Relaxed structures from a DFT study of Mn on Ga's site in GaSb (F-43m)

They can include metastable forms and reference structures, such as a clean host or a free molecule. Learned potentials proposed many of the starting structures, and made any amorphous part.

A periodic cell (Ga26MnSb27, charge +2, net moment 2 μB), relaxed in r2SCAN+rVV10 with forces of up to 0.11 eV/Å left:
54
Lattice="9.157 0 -9.157 0 9.157 -9.157 9.157 9.157 0" pbc="T T T"
Ga 12.189 12.2 -18.298
Sb 10.64 10.634 -16.786
Sb 13.738 13.723 -16.788
Sb 16.773 16.751 -16.737
Ga 12.21 9.206 -15.241
Sb 10.694 7.639 -13.718
Sb 7.634 10.7 -13.709
Sb 13.736 10.704 -13.738
Sb 10.698 13.718 -13.745
Sb 16.776 13.725 -13.728
Sb 13.736 16.767 -13.736
Ga 6.108 6.1 -12.198
Ga 12.212 6.116 -12.195
Ga 9.147 9.165 -12.195
Ga 15.247 9.19 -12.236
Ga 12.2 12.215 -12.194
Sb 10.684 4.572 -10.677
Sb 7.625 7.618 -10.677
Sb 13.741 7.637 -10.691
Sb 16.802 10.644 -10.707
Sb 4.581 10.692 -10.673
Sb 10.68 10.669 -10.677
Sb 7.638 13.735 -10.684
Sb 13.737 13.725 -10.686
Sb 10.695 16.748 -10.739
Ga 9.154 6.108 -9.155
Ga 6.103 9.17 -9.158
Ga 12.209 9.164 -9.15
Ga 9.158 12.221 -9.155
Mn 9.144 18.253 -9.173
Ga 6.121 3.046 -9.146
Ga 3.066 6.112 -9.125
Sb 7.634 4.575 -7.629
Sb 4.574 7.648 -7.618
Sb 10.689 7.61 -7.637
Sb 7.638 10.672 -7.639
Sb 13.731 10.685 -7.634
Sb 10.68 13.736 -7.63
Ga 6.098 0.056 -6.076
Ga 3.066 3.077 -6.108
Ga 9.153 3.059 -6.095
Ga 0.035 6.096 -6.062
Ga 6.1 6.118 -6.11
Ga 12.21 6.098 -6.11
Ga 9.165 9.162 -6.114
Ga 6.116 12.218 -6.114
Sb 4.578 4.59 -4.578
Sb 7.628 7.63 -4.592
Sb 10.683 10.694 -4.606
Ga 3.068 0.056 -3.074
Ga 0.02 3.062 -3.062
Ga 9.138 6.087 -3.092
Ga 6.093 3.08 -3.041
Ga 6.097 6.108 -0.018

A periodic cell (Ga26MnSb27, charge +2, net moment 4 μB), relaxed in r2SCAN+rVV10:
54
Lattice="9.157 0 -9.157 0 9.157 -9.157 9.157 9.157 0" pbc="T T T"
Ga 12.198 12.2 -18.301
Sb 10.674 10.615 -16.796
Sb 13.726 13.711 -16.783
Sb 16.735 16.776 -16.734
Ga 9.172 12.199 -15.271
Ga 9.165 6.125 -15.236
Ga 12.224 9.195 -15.245
Sb 10.69 7.635 -13.723
Sb 7.629 10.69 -13.722
Sb 13.734 10.695 -13.736
Sb 10.688 13.712 -13.746
Sb 16.783 13.713 -13.725
Sb 13.738 16.755 -13.732
Ga 6.116 6.11 -12.195
Ga 12.21 6.117 -12.203
Ga 9.152 9.173 -12.204
Ga 15.237 9.181 -12.235
Ga 12.201 12.222 -12.2
Sb 10.684 4.56 -10.676
Sb 7.634 7.623 -10.676
Sb 13.729 7.628 -10.682
Sb 16.774 10.628 -10.699
Sb 4.586 10.688 -10.685
Sb 10.678 10.677 -10.676
Sb 13.744 13.712 -10.687
Sb 7.638 13.753 -10.675
Sb 10.73 16.774 -10.742
Ga 9.157 6.108 -9.156
Ga 15.247 6.122 -9.15
Ga 6.106 9.174 -9.161
Ga 12.207 9.171 -9.152
Ga 9.156 12.232 -9.158
Mn 9.144 18.238 -9.169
Ga 6.117 3.048 -9.147
Ga 3.068 6.126 -9.146
Sb 7.639 4.559 -7.627
Sb 4.586 7.634 -7.626
Sb 10.681 7.619 -7.634
Sb 7.636 10.678 -7.636
Sb 13.726 10.683 -7.627
Sb 10.674 13.748 -7.636
Ga 6.077 0.038 -6.066
Ga 3.05 3.089 -6.11
Ga 6.107 6.116 -6.107
Ga 12.206 6.11 -6.11
Ga 9.161 9.17 -6.11
Ga 6.114 12.223 -6.112
Sb 4.578 4.578 -4.577
Sb 7.628 7.629 -4.587
Sb 10.687 10.685 -4.594
Ga 3.086 0.039 -3.083
Ga 9.161 6.119 -3.075
Ga 0.007 3.048 -3.042
Ga 6.112 3.091 -3.041

A periodic cell (Ga26MnSb27, net moment 4 μB), relaxed in r2SCAN+rVV10:
54
Lattice="9.157 0 -9.157 0 9.157 -9.157 9.157 9.157 0" pbc="T T T"
Ga 12.195 12.205 -18.292
Ga 15.244 15.258 -18.299
Sb 10.647 10.653 -16.821
Sb 13.717 13.725 -16.784
Sb 16.762 16.74 -16.756
Ga 12.198 9.203 -15.271
Ga 9.18 12.208 -15.275
Ga 15.257 12.219 -15.259
Ga 9.147 6.1 -15.24
Sb 10.687 13.725 -13.752
Sb 10.688 7.635 -13.741
Sb 7.638 10.691 -13.733
Sb 13.732 10.687 -13.738
Sb 16.781 13.728 -13.722
Sb 13.735 16.787 -13.735
Ga 6.106 6.117 -12.206
Ga 12.214 6.12 -12.207
Ga 9.161 9.157 -12.21
Ga 15.269 9.208 -12.2
Ga 12.213 12.219 -12.213
Ga 18.294 12.215 -12.2
Ga 9.174 15.258 -12.226
Sb 10.689 4.574 -10.688
Sb 7.635 7.632 -10.678
Sb 13.744 7.639 -10.685
Sb 4.581 10.69 -10.676
Sb 10.684 10.686 -10.684
Sb 16.812 10.671 -10.658
Sb 7.635 13.746 -10.678
Sb 13.748 13.728 -10.688
Sb 10.715 16.74 -10.708
Ga 3.072 6.101 -9.163
Ga 9.158 6.095 -9.156
Ga 6.103 9.156 -9.152
Ga 12.213 9.159 -9.158
Ga 9.158 12.216 -9.155
Ga 15.27 12.214 -9.173
Mn 9.145 18.227 -9.169
Sb 7.625 4.574 -7.624
Sb 4.574 7.635 -7.623
Sb 10.678 7.634 -7.635
Sb 7.63 10.686 -7.63
Sb 13.738 10.688 -7.634
Sb 10.683 13.741 -7.63
Ga 6.109 0.023 -6.101
Ga 3.051 3.065 -6.105
Ga 6.108 6.12 -6.098
Ga 12.207 6.115 -6.107
Ga 9.155 9.158 -6.101
Sb 4.58 4.58 -4.577
Sb 7.628 7.64 -4.566
Sb 10.678 10.689 -4.577
Ga 3.054 0.024 -3.049
Ga 6.112 3.069 -3.045

A periodic cell (Ga26MnSb27, charge -2, net moment 4 μB), relaxed in r2SCAN+rVV10:
54
Lattice="9.157 0 -9.157 0 9.157 -9.157 9.157 9.157 0" pbc="T T T"
Ga 12.212 12.201 -18.288
Ga 15.286 15.251 -18.266
Sb 16.867 16.786 -16.858
Sb 10.663 10.701 -16.8
Sb 13.72 13.744 -16.785
Ga 12.194 9.198 -15.277
Ga 9.18 12.206 -15.252
Ga 15.252 12.215 -15.258
Ga 18.285 15.258 -15.282
Ga 15.307 18.222 -15.309
Ga 12.226 15.27 -15.242
Sb 10.681 7.627 -13.753
Sb 7.614 10.674 -13.761
Sb 13.735 10.677 -13.735
Sb 10.682 13.748 -13.743
Sb 16.785 13.748 -13.735
Sb 13.736 16.83 -13.733
Ga 12.219 6.125 -12.202
Ga 9.155 9.159 -12.226
Ga 15.279 9.198 -12.19
Ga 6.104 12.189 -12.207
Ga 12.213 12.216 -12.217
Ga 18.294 12.217 -12.221
Ga 9.196 15.255 -12.184
Ga 15.246 15.27 -12.227
Ga 12.158 18.224 -12.164
Sb 10.692 4.578 -10.688
Sb 7.63 7.632 -10.686
Sb 13.763 7.632 -10.666
Sb 4.551 10.673 -10.699
Sb 10.685 10.682 -10.685
Sb 16.801 10.717 -10.677
Sb 7.623 13.736 -10.69
Sb 13.74 13.746 -10.687
Sb 10.606 16.789 -10.605
Mn 9.15 0.028 -9.159
Ga 9.159 6.096 -9.155
Ga 6.089 9.159 -9.161
Ga 12.226 9.161 -9.15
Ga 9.156 12.215 -9.158
Ga 15.255 12.211 -9.179
Ga 12.188 15.258 -9.192
Sb 7.625 4.577 -7.622
Sb 4.557 7.63 -7.637
Sb 10.685 7.634 -7.627
Sb 7.629 10.681 -7.629
Sb 13.763 10.676 -7.615
Sb 10.69 13.735 -7.625
Ga 6.106 6.125 -6.1
Ga 9.162 9.161 -6.086
Ga 12.213 12.193 -6.105
Sb 4.58 4.578 -4.577
Sb 7.64 7.632 -4.553
Sb 10.7 10.679 -4.554

A periodic cell (Ga26MnSb27, charge -4, net moment 2 μB), relaxed in r2SCAN+rVV10:
54
Lattice="9.157 0 -9.157 0 9.157 -9.157 9.157 9.157 0" pbc="T T T"
Ga 15.327 15.293 -18.251
Ga 12.227 12.203 -18.25
Sb 16.885 16.908 -16.898
Sb 10.704 10.683 -16.758
Sb 13.762 13.765 -16.788
Ga 18.232 15.276 -15.351
Ga 12.208 9.164 -15.262
Ga 15.296 18.234 -15.308
Ga 9.212 12.207 -15.248
Ga 15.241 12.215 -15.235
Ga 12.226 15.243 -15.247
Sb 10.66 7.611 -13.765
Sb 7.623 10.684 -13.759
Sb 13.744 10.646 -13.721
Sb 10.686 13.76 -13.714
Sb 16.801 13.76 -13.735
Sb 13.736 16.823 -13.735
Ga 12.186 6.098 -12.201
Ga 9.157 9.152 -12.225
Ga 6.118 12.198 -12.194
Ga 12.233 12.215 -12.227
Ga 18.249 12.172 -12.208
Ga 15.235 15.241 -12.23
Ga 12.162 18.234 -12.176
Ga 9.215 15.283 -12.148
Sb 10.685 4.542 -10.682
Sb 7.626 7.614 -10.686
Sb 13.747 7.614 -10.669
Sb 16.808 10.624 -10.671
Sb 4.554 10.683 -10.69
Sb 10.695 10.69 -10.69
Sb 7.638 13.744 -10.671
Sb 13.723 13.766 -10.663
Sb 10.553 16.915 -10.599
Ga 9.154 6.066 -9.157
Ga 6.091 9.155 -9.157
Ga 12.223 9.152 -9.153
Ga 15.258 12.169 -9.236
Ga 12.112 15.297 -9.246
Mn 9.185 0.13 -9.126
Ga 9.166 12.216 -9.149
Sb 4.551 7.614 -7.655
Sb 7.621 4.54 -7.636
Sb 10.686 7.616 -7.627
Sb 7.625 10.693 -7.619
Sb 13.764 10.688 -7.626
Sb 10.698 13.749 -7.626
Ga 6.112 6.1 -6.126
Ga 9.158 9.151 -6.088
Ga 12.202 12.189 -6.117
Sb 4.582 4.577 -4.574
Sb 7.642 7.614 -4.561
Sb 10.692 10.691 -4.554
Ga 6.118 9.156 -3.036

A periodic cell (Ga26MnSb27, charge -4, net moment 4 μB), relaxed in r2SCAN+rVV10 with forces of up to 0.18 eV/Å left:
54
Lattice="9.157 0 -9.157 0 9.157 -9.157 9.157 9.157 0" pbc="T T T"
Ga 12.229 12.2 -18.27
Ga 15.314 15.276 -18.253
Sb 16.922 16.841 -16.895
Sb 10.689 10.705 -16.761
Sb 13.738 13.757 -16.773
Ga 12.2 9.175 -15.27
Ga 15.238 12.198 -15.258
Ga 18.266 15.268 -15.296
Ga 15.314 18.208 -15.324
Ga 9.191 12.215 -15.231
Ga 12.22 15.266 -15.249
Sb 7.616 10.675 -13.756
Sb 10.686 7.619 -13.745
Sb 13.735 10.671 -13.732
Sb 16.774 13.749 -13.74
Sb 10.705 13.756 -13.722
Sb 13.735 16.831 -13.732
Ga 12.215 6.103 -12.196
Ga 9.158 9.158 -12.227
Ga 15.275 9.177 -12.204
Ga 6.106 12.194 -12.203
Ga 12.223 12.205 -12.223
Ga 9.21 15.276 -12.172
Ga 15.241 15.262 -12.228
Ga 12.139 18.206 -12.153
Sb 10.693 4.555 -10.683
Sb 7.633 7.636 -10.681
Sb 13.774 7.624 -10.666
Sb 4.55 10.673 -10.699
Sb 10.691 10.691 -10.678
Sb 16.816 10.674 -10.696
Sb 7.631 13.754 -10.688
Sb 13.741 13.751 -10.684
Sb 10.53 16.865 -10.566
Ga 9.15 6.075 -9.159
Ga 6.081 9.154 -9.159
Ga 12.226 9.15 -9.162
Ga 9.154 12.224 -9.155
Ga 15.253 12.173 -9.216
Ga 12.144 15.283 -9.238
Mn 9.167 0.143 -9.133
Sb 7.624 4.548 -7.63
Sb 4.549 7.619 -7.643
Sb 10.684 7.635 -7.63
Sb 7.63 10.684 -7.627
Sb 13.764 10.678 -7.614
Sb 10.696 13.759 -7.619
Ga 6.101 6.099 -6.12
Ga 9.145 9.145 -6.087
Ga 12.199 12.184 -6.114
Sb 4.581 4.576 -4.576
Sb 7.633 7.612 -4.556
Sb 10.698 10.674 -4.553
Ga 9.122 12.197 -3.077

A periodic cell (Ga26MnSb27, charge -3, net moment 3 μB), relaxed in r2SCAN+rVV10:
54
Lattice="9.157 0 -9.157 0 9.157 -9.157 9.157 9.157 0" pbc="T T T"
Ga 12.227 12.208 -18.279
Ga 15.301 15.267 -18.267
Sb 16.89 16.809 -16.878
Sb 10.69 10.727 -16.769
Sb 13.744 13.754 -16.786
Ga 12.189 9.187 -15.28
Ga 15.241 12.205 -15.25
Ga 18.273 15.26 -15.296
Ga 15.313 18.207 -15.32
Ga 9.186 12.22 -15.238
Ga 12.227 15.259 -15.245
Sb 10.676 7.628 -13.754
Sb 7.615 10.673 -13.765
Sb 13.738 10.658 -13.732
Sb 16.789 13.748 -13.737
Sb 10.689 13.758 -13.722
Sb 13.737 16.834 -13.736
Ga 12.209 6.121 -12.194
Ga 9.153 9.16 -12.225
Ga 15.283 9.185 -12.189
Ga 6.104 12.188 -12.207
Ga 12.221 12.207 -12.226
Ga 18.285 12.198 -12.224
Ga 9.185 15.263 -12.183
Ga 15.238 15.254 -12.231
Ga 12.147 18.203 -12.158
Sb 10.689 4.564 -10.685
Sb 7.626 7.627 -10.689
Sb 13.767 7.634 -10.663
Sb 4.545 10.671 -10.701
Sb 10.69 10.689 -10.683
Sb 16.805 10.701 -10.684
Sb 7.628 13.738 -10.682
Sb 13.734 13.75 -10.679
Sb 10.567 16.814 -10.599
Ga 9.156 6.086 -9.156
Ga 6.084 9.156 -9.165
Ga 15.254 12.189 -9.2
Ga 12.156 15.268 -9.215
Mn 9.171 0.092 -9.14
Ga 12.228 9.162 -9.148
Ga 9.159 12.219 -9.148
Sb 7.625 4.562 -7.63
Sb 4.548 7.63 -7.647
Sb 10.69 7.631 -7.624
Sb 7.623 10.682 -7.624
Sb 13.771 10.682 -7.612
Sb 10.697 13.748 -7.617
Ga 6.102 6.115 -6.122
Ga 9.16 9.156 -6.087
Ga 12.211 12.184 -6.104
Sb 4.581 4.59 -4.574
Sb 7.634 7.628 -4.562
Sb 10.701 10.676 -4.547

A periodic cell (Ga26MnSb27, charge -1, net moment 5 μB), relaxed in r2SCAN+rVV10:
54
Lattice="9.157 0 -9.157 0 9.157 -9.157 9.157 9.157 0" pbc="T T T"
Ga 12.193 12.196 -18.297
Ga 15.251 15.257 -18.282
Sb 10.647 10.672 -16.824
Sb 13.717 13.72 -16.793
Sb 16.752 16.766 -16.749
Ga 12.193 9.206 -15.278
Ga 9.175 12.197 -15.277
Ga 15.256 12.214 -15.256
Ga 12.208 15.252 -15.261
Ga 18.289 15.258 -15.248
Ga 15.251 18.301 -15.249
Sb 10.676 13.722 -13.751
Sb 10.683 7.642 -13.748
Sb 7.626 10.691 -13.738
Sb 13.733 10.685 -13.738
Sb 16.792 13.724 -13.722
Sb 13.735 16.782 -13.735
Ga 12.213 6.126 -12.206
Ga 9.156 9.159 -12.215
Ga 15.275 9.208 -12.194
Ga 6.117 12.225 -12.198
Ga 12.214 12.214 -12.215
Ga 18.298 12.201 -12.195
Ga 9.19 15.261 -12.216
Ga 15.264 15.254 -12.207
Ga 12.221 18.301 -12.218
Sb 10.688 4.583 -10.689
Sb 7.63 7.633 -10.683
Sb 13.752 7.643 -10.68
Sb 4.577 10.691 -10.688
Sb 10.684 10.687 -10.684
Sb 16.812 10.687 -10.656
Sb 13.75 13.723 -10.679
Sb 7.639 13.76 -10.675
Sb 10.725 16.766 -10.713
Ga 9.158 6.099 -9.156
Ga 6.098 9.158 -9.157
Ga 12.217 9.159 -9.154
Ga 9.158 12.215 -9.155
Ga 15.274 12.201 -9.17
Ga 12.225 15.256 -9.179
Mn 9.145 18.22 -9.168
Sb 7.625 4.584 -7.625
Sb 4.567 7.641 -7.628
Sb 10.684 7.633 -7.63
Sb 7.63 10.686 -7.629
Sb 13.737 10.691 -7.625
Sb 10.678 13.757 -7.634
Ga 3.047 3.067 -6.108
Ga 6.11 6.126 -6.098
Ga 9.16 9.159 -6.096
Sb 4.581 4.59 -4.575
Sb 7.634 7.644 -4.56
Sb 10.688 10.691 -4.574

A periodic cell (Ga26MnSb27, charge +1, net moment 3 μB), relaxed in r2SCAN+rVV10:
54
Lattice="9.157 0 -9.157 0 9.157 -9.157 9.157 9.157 0" pbc="T T T"
Ga 12.202 12.193 -18.301
Sb 10.669 10.615 -16.799
Sb 13.724 13.722 -16.782
Sb 16.74 16.781 -16.738
Ga 9.172 12.194 -15.267
Ga 9.169 6.125 -15.232
Ga 12.227 9.188 -15.243
Sb 10.697 7.643 -13.719
Sb 7.637 10.694 -13.715
Sb 13.732 10.71 -13.736
Sb 10.688 13.724 -13.744
Sb 16.781 13.723 -13.726
Sb 13.736 16.764 -13.733
Ga 6.115 6.107 -12.196
Ga 12.213 6.104 -12.203
Ga 9.155 9.157 -12.197
Ga 15.233 9.177 -12.236
Ga 12.2 12.219 -12.199
Sb 10.685 4.56 -10.676
Sb 7.635 7.626 -10.673
Sb 13.728 7.634 -10.684
Sb 16.782 10.623 -10.694
Sb 4.591 10.692 -10.68
Sb 10.68 10.685 -10.678
Sb 13.744 13.722 -10.688
Sb 7.641 13.762 -10.672
Sb 10.723 16.78 -10.74
Ga 9.159 6.093 -9.155
Ga 15.246 6.119 -9.151
Ga 6.109 9.159 -9.157
Ga 12.205 9.158 -9.157
Ga 9.155 12.22 -9.158
Mn 9.147 18.234 -9.166
Ga 6.114 3.041 -9.147
Ga 3.069 6.126 -9.145
Sb 7.638 4.561 -7.628
Sb 4.588 7.64 -7.621
Sb 10.68 7.626 -7.637
Sb 7.633 10.685 -7.636
Sb 13.722 10.686 -7.631
Sb 10.67 13.759 -7.641
Ga 6.081 0.045 -6.066
Ga 3.046 3.087 -6.116
Ga 6.105 6.103 -6.106
Ga 12.204 6.106 -6.111
Ga 9.156 9.156 -6.116
Ga 6.113 12.218 -6.114
Sb 4.578 4.577 -4.577
Sb 7.621 7.638 -4.591
Sb 10.681 10.689 -4.602
Ga 3.083 0.047 -3.082
Ga 9.154 6.118 -3.079
Ga 0.008 3.043 -3.047
Ga 6.116 3.086 -3.037

A periodic cell (Ga26MnSb27, charge +1, net moment 5 μB), relaxed in r2SCAN+rVV10:
54
Lattice="9.157 0 -9.157 0 9.157 -9.157 9.157 9.157 0" pbc="T T T"
Ga 12.191 12.208 -18.291
Sb 10.651 10.647 -16.818
Sb 13.716 13.715 -16.787
Sb 16.755 16.734 -16.746
Ga 12.199 9.21 -15.27
Ga 9.18 12.209 -15.278
Ga 15.256 12.228 -15.257
Ga 9.145 6.104 -15.237
Sb 10.685 13.714 -13.755
Sb 10.686 7.63 -13.738
Sb 7.632 10.685 -13.736
Sb 13.733 10.678 -13.737
Sb 16.782 13.717 -13.718
Sb 13.735 16.779 -13.735
Ga 9.139 3.061 -12.196
Ga 6.108 6.121 -12.204
Ga 12.213 6.128 -12.203
Ga 9.159 9.172 -12.211
Ga 15.27 9.213 -12.202
Ga 12.214 12.227 -12.213
Sb 10.688 4.568 -10.685
Sb 7.634 7.629 -10.678
Sb 13.747 7.633 -10.683
Sb 4.576 10.684 -10.682
Sb 10.684 10.682 -10.683
Sb 16.808 10.668 -10.664
Sb 7.632 13.738 -10.682
Sb 13.751 13.717 -10.685
Sb 10.722 16.732 -10.719
Ga 6.118 3.059 -9.174
Ga 3.073 6.106 -9.166
Ga 9.158 6.107 -9.155
Ga 6.1 9.173 -9.154
Ga 12.216 9.173 -9.157
Ga 9.159 12.229 -9.155
Mn 9.144 18.222 -9.171
Ga 15.246 6.106 -9.139
Sb 7.627 4.568 -7.625
Sb 4.574 7.631 -7.626
Sb 10.68 7.63 -7.633
Sb 7.63 10.682 -7.629
Sb 13.739 10.684 -7.629
Sb 10.684 13.738 -7.628
Ga 6.104 0.02 -6.098
Ga 3.052 3.072 -6.104
Ga 6.108 6.128 -6.102
Ga 12.207 6.12 -6.108
Ga 9.156 9.173 -6.099
Sb 4.579 4.578 -4.576
Sb 7.63 7.631 -4.57
Sb 10.682 10.684 -4.574
Ga 3.056 0.02 -3.054
Ga 9.175 6.103 -3.072
Ga 6.109 3.073 -3.047

A periodic cell (Ga63MnSb64, net moment 4 μB), relaxed in r2SCAN+rVV10:
128
Lattice="-12.2093 0 12.2093 0 12.2093 12.2093 -12.2093 12.2093 0" pbc="T T T"
Ga -6.1 6.101 -0.002
Ga -6.101 3.052 3.049
Sb -4.578 4.578 4.578
Sb -7.632 7.633 4.577
Sb -10.683 10.688 4.567
Sb -13.73 13.737 4.569
Ga -6.105 0.004 6.105
Ga -9.162 3.051 6.109
Ga -3.049 3.051 6.101
Ga -12.212 6.101 6.109
Ga -6.105 6.11 6.105
Ga -15.261 9.16 6.105
Ga -9.163 9.166 6.1
Ga -12.208 12.21 6.099
Sb -7.631 4.578 7.631
Sb -10.685 7.631 7.63
Sb -4.577 7.633 7.632
Sb -13.735 10.686 7.63
Sb -7.63 10.683 7.629
Sb -16.789 13.733 7.63
Sb -10.684 13.736 7.631
Sb -13.737 16.787 7.628
Ga -6.11 3.051 9.161
Ga -15.262 6.107 9.158
Ga -9.161 6.107 9.16
Ga -3.049 6.109 9.16
Ga -18.314 9.16 9.159
Ga -12.211 9.159 9.157
Ga -6.101 9.166 9.162
Ga -15.261 12.21 9.157
Ga -9.156 12.211 9.156
Ga -12.209 15.265 9.156
Sb -10.684 4.573 10.683
Sb -13.734 7.632 10.685
Sb -7.631 7.631 10.684
Sb -16.789 10.687 10.684
Sb -10.683 10.684 10.683
Sb -4.568 10.688 10.682
Sb -19.851 13.736 10.69
Sb -13.735 13.737 10.683
Sb -7.631 13.736 10.684
Sb -16.791 16.787 10.682
Sb -10.683 16.79 10.683
Sb -13.736 19.845 10.682
Ga -12.209 6.102 12.21
Ga -6.111 6.1 12.21
Ga -15.262 9.159 12.208
Ga -9.157 9.159 12.211
Ga -18.32 12.21 12.212
Ga -12.21 12.21 12.209
Ga -6.099 12.21 12.207
Ga -21.373 15.266 12.233
Ga -15.263 15.265 12.21
Ga -9.156 15.264 12.209
Ga -12.21 18.322 12.209
Ga -15.273 21.36 12.227
Mn -12.208 24.392 12.212
Sb -13.736 4.572 13.735
Sb -16.789 7.631 13.734
Sb -10.685 7.633 13.734
Sb -19.853 10.688 13.736
Sb -13.736 10.684 13.736
Sb -7.63 10.687 13.734
Sb -22.898 13.739 13.732
Sb -16.788 13.736 13.735
Sb -10.684 13.737 13.735
Sb -4.57 13.737 13.73
Sb -19.84 16.79 13.735
Sb -13.736 16.79 13.736
Sb -7.629 16.788 13.737
Sb -16.805 19.825 13.735
Sb -10.684 19.847 13.736
Sb -13.749 22.86 13.747
Ga -15.259 6.107 15.258
Ga -9.158 6.107 15.261
Ga -18.319 9.166 15.256
Ga -12.208 9.159 15.262
Ga -6.106 9.161 15.26
Ga -21.374 12.247 15.255
Ga -15.263 12.212 15.263
Ga -9.158 12.21 15.261
Ga -24.395 15.267 15.257
Ga -18.317 15.264 15.263
Ga -12.211 15.265 15.263
Ga -15.265 18.317 15.265
Ga -9.161 18.319 15.258
Ga -12.23 21.36 15.272
Ga -15.255 24.414 15.254
Sb -13.735 7.631 16.788
Sb -16.79 10.683 16.789
Sb -10.684 10.687 16.789
Sb -19.836 13.733 16.792
Sb -13.735 13.736 16.789
Sb -7.631 13.734 16.789
Sb -22.893 16.79 16.789
Sb -16.79 16.786 16.79
Sb -10.682 16.788 16.79
Sb -19.843 19.841 16.786
Sb -13.735 19.825 16.804
Sb -16.789 22.891 16.788
Ga -12.208 6.101 18.308
Ga -15.257 9.166 18.318
Ga -9.159 9.161 18.313
Ga -18.315 12.217 18.313
Ga -12.212 12.21 18.32
Ga -21.365 15.264 18.312
Ga -15.264 15.264 18.317
Ga -18.315 18.319 18.314
Sb -16.794 13.733 19.834
Sb -19.838 16.786 19.838
Sb -13.736 16.791 19.839
Sb -22.893 19.824 19.823
Sb -16.786 19.841 19.842
Sb -19.84 22.891 19.84
Sb -13.737 10.687 19.851
Sb -10.69 13.737 19.851
Ga -15.257 12.247 21.371
Ga -18.312 15.264 21.365
Ga -12.236 15.268 21.372
Ga -21.364 18.317 21.364
Ga -24.4 21.359 21.354
Ga -21.374 24.413 21.373
Sb -13.731 13.735 22.897
Sb -16.789 16.79 22.893
Sb -19.825 19.826 22.893
Sb -22.882 22.86 22.879
Ga -15.257 15.266 24.394
Ga -21.358 21.361 24.4

A periodic cell (Ga63MnSb64, charge -1, net moment 5 μB), relaxed in r2SCAN+rVV10:
128
Lattice="-12.2093 0 12.2093 0 12.2093 12.2093 -12.2093 12.2093 0" pbc="T T T"
Sb -4.578 4.58 4.578
Sb -7.632 7.635 4.577
Sb -10.687 10.689 4.563
Sb -13.735 13.736 4.566
Ga -12.212 6.104 6.106
Ga -6.105 6.109 6.105
Ga -9.165 9.169 6.096
Ga -12.21 12.211 6.095
Ga -6.105 12.212 6.105
Ga -15.256 15.259 6.1
Sb -7.631 4.58 7.631
Sb -10.68 7.633 7.628
Sb -4.576 7.635 7.632
Sb -13.735 10.684 7.627
Sb -7.631 10.682 7.63
Sb -16.789 13.738 7.629
Sb -10.683 13.736 7.627
Sb -13.738 16.791 7.631
Ga -9.163 6.103 9.162
Ga -12.211 9.157 9.155
Ga -6.097 9.168 9.165
Ga -15.264 12.209 9.155
Ga -9.155 12.213 9.156
Ga -18.318 15.259 9.162
Ga -12.207 15.266 9.155
Ga -15.252 18.327 9.166
Sb -10.683 4.569 10.683
Sb -13.735 7.629 10.683
Sb -7.629 7.633 10.68
Sb -16.791 10.685 10.683
Sb -10.682 10.683 10.682
Sb -4.564 10.687 10.687
Sb -19.851 13.737 10.683
Sb -13.737 13.739 10.681
Sb -7.627 13.736 10.684
Sb -16.787 16.791 10.68
Sb -10.684 16.793 10.684
Sb -13.732 19.861 10.687
Ga -18.313 6.104 12.207
Ga -12.21 6.098 12.21
Ga -6.107 6.104 12.211
Ga -15.264 9.157 12.208
Ga -9.155 9.157 12.211
Ga -18.323 12.212 12.209
Ga -12.21 12.212 12.21
Ga -6.096 12.211 12.21
Ga -21.373 15.258 12.236
Ga -15.264 15.266 12.212
Ga -9.155 15.266 12.207
Ga -12.21 18.328 12.209
Ga -15.267 21.366 12.242
Mn -12.211 24.389 12.208
Sb -13.735 4.569 13.735
Sb -16.79 7.632 13.738
Sb -10.683 7.629 13.735
Sb -19.854 10.688 13.732
Sb -13.736 10.683 13.736
Sb -7.627 10.685 13.736
Sb -22.892 13.734 13.734
Sb -16.791 13.736 13.735
Sb -10.682 13.739 13.737
Sb -4.568 13.737 13.735
Sb -19.836 16.792 13.73
Sb -13.734 16.792 13.734
Sb -7.631 16.791 13.738
Sb -16.798 19.83 13.736
Sb -10.686 19.86 13.732
Sb -13.753 22.879 13.752
Ga -15.256 6.103 15.256
Ga -18.322 9.168 15.255
Ga -12.208 9.157 15.264
Ga -21.372 12.242 15.256
Ga -15.263 12.213 15.264
Ga -9.155 12.21 15.264
Ga -24.391 15.257 15.255
Ga -18.318 15.264 15.264
Ga -12.212 15.265 15.264
Ga -6.101 15.259 15.256
Ga -21.366 18.31 15.263
Ga -15.265 18.315 15.264
Ga -9.166 18.326 15.253
Ga -18.313 21.365 15.265
Ga -12.242 21.367 15.265
Ga -15.265 24.394 15.264
Sb -13.738 7.632 16.79
Sb -16.787 10.682 16.788
Sb -10.683 10.685 16.791
Sb -19.834 13.732 16.793
Sb -13.735 13.736 16.791
Sb -7.629 13.738 16.789
Sb -22.897 16.792 16.792
Sb -16.788 16.787 16.788
Sb -10.68 16.791 16.787
Sb -19.841 19.84 16.787
Sb -13.736 19.832 16.796
Sb -16.794 22.895 16.794
Ga -12.207 6.104 18.313
Ga -15.253 9.169 18.323
Ga -12.209 12.211 18.324
Ga -21.364 15.265 18.31
Ga -15.264 15.264 18.318
Ga -9.163 15.259 18.318
Ga -18.314 18.315 18.314
Ga -21.364 21.365 18.316
Ga -15.265 21.365 18.312
Ga -18.314 24.415 18.314
Sb -16.793 13.732 19.835
Sb -19.84 16.787 19.84
Sb -13.731 16.792 19.835
Sb -22.893 19.832 19.832
Sb -16.786 19.84 19.841
Sb -19.834 22.895 19.834
Sb -13.732 10.688 19.856
Sb -10.683 13.737 19.851
Ga -15.257 12.242 21.373
Ga -18.311 15.264 21.364
Ga -12.236 15.258 21.372
Ga -21.364 18.316 21.364
Ga -15.263 18.31 21.366
Ga -24.386 21.368 21.364
Ga -18.316 21.365 21.364
Ga -21.364 24.395 21.364
Sb -13.736 13.737 22.891
Sb -16.792 16.792 22.897
Sb -19.831 19.832 22.892
Sb -22.875 22.88 22.876
Ga -15.256 15.257 24.392
Ga -21.362 21.367 24.387
